Relaxed structures: SiSn

Films of SiSn with (100) faces were cut to different thicknesses. Hydrogen caps every broken bond. Indices refer to the conventional cell of the ordered crystal (Pmm2). On the cubic axes of the simpler crystal in which Si and Sn aren't told apart, (100) is of the type {110}. The in-plane lattice was held at the bulk's, and all atoms relaxed.

The (100) surface of SiSn (Pmm2), 6.4 Å film, hydrogen-capped, relaxed in PBE (VASP):
20
Lattice="4.2976 0 0 0 12.1636 0 0 0 20.105" pbc="T T F"
H 2.149 5.197 6.336
H 2.149 11.3 6.525
H 0 8.51 6.727
H 0 2.435 6.929
Sn 2.149 6.111 7.812
Si 0 7.583 7.913
Sn 2.149 0.038 8.007
Si 0 1.514 8.118
Si 0 2.853 10.052
Sn 2.149 4.361 10.052
Sn 0 9.08 10.052
Si 2.149 10.586 10.052
Si 0 1.514 11.987
Sn 2.149 0.038 12.098
Si 0 7.583 12.192
Sn 2.149 6.111 12.293
H 0 2.435 13.176
H 0 8.51 13.378
H 2.149 11.3 13.58
H 2.149 5.197 13.769

The (100) surface of SiSn (Pmm2), 10.7 Å film, hydrogen-capped, relaxed in PBE (VASP):
28
Lattice="4.2976 0 0 0 12.1636 0 0 0 24.3657" pbc="T T F"
H 2.149 5.254 6.226
H 2.149 11.368 6.523
H 0 8.489 6.709
H 0 2.532 7.094
Sn 2.149 6.091 7.748
Si 0 7.57 7.902
Sn 2.149 0.078 8.021
Si 0 1.532 8.22
Sn 2.149 4.336 9.99
Sn 0 9.101 10.035
Si 2.149 10.611 10.046
Si 0 2.832 10.187
Si 0 1.529 12.183
Sn 2.149 6.124 12.183
Si 0 7.611 12.183
Sn 2.149 12.145 12.183
Si 0 2.832 14.179
Sn 0 9.101 14.33
Si 2.149 10.611 14.32
Sn 2.149 4.336 14.376
Si 0 1.532 16.145
Sn 2.149 0.078 16.344
Si 0 7.57 16.464
Sn 2.149 6.091 16.617
H 0 2.532 17.272
H 0 8.489 17.657
H 2.149 11.368 17.843
H 2.149 5.254 18.14

The (100) surface of SiSn (Pmm2), 14.9 Å film, hydrogen-capped, relaxed in PBE (VASP):
36
Lattice="4.2976 0 0 0 12.1636 0 0 0 28.6265" pbc="T T F"
H 2.149 5.278 6.179
H 2.149 11.421 6.53
H 0 8.495 6.701
H 0 2.567 7.182
Sn 2.149 6.091 7.714
Si 0 7.571 7.891
Sn 2.149 0.099 8.047
Si 0 1.545 8.289
Sn 2.149 4.338 9.957
Sn 0 9.1 10.031
Si 2.149 10.612 10.051
Si 0 2.848 10.256
Sn 2.149 6.125 12.135
Sn 2.149 0.002 12.18
Si 0 7.615 12.183
Si 0 1.538 12.264
Si 0 2.803 14.313
Sn 2.149 4.322 14.313
Sn 0 9.143 14.313
Si 2.149 10.649 14.313
Sn 2.149 0.002 16.447
Si 0 1.538 16.363
Si 0 7.615 16.443
Sn 2.149 6.125 16.492
Si 0 2.848 18.37
Sn 0 9.1 18.595
Si 2.149 10.612 18.575
Sn 2.149 4.338 18.669
Si 0 1.545 20.338
Sn 2.149 0.099 20.58
Si 0 7.571 20.735
Sn 2.149 6.091 20.912
H 0 2.567 21.445
H 0 8.495 21.926
H 2.149 11.421 22.097
H 2.149 5.278 22.448
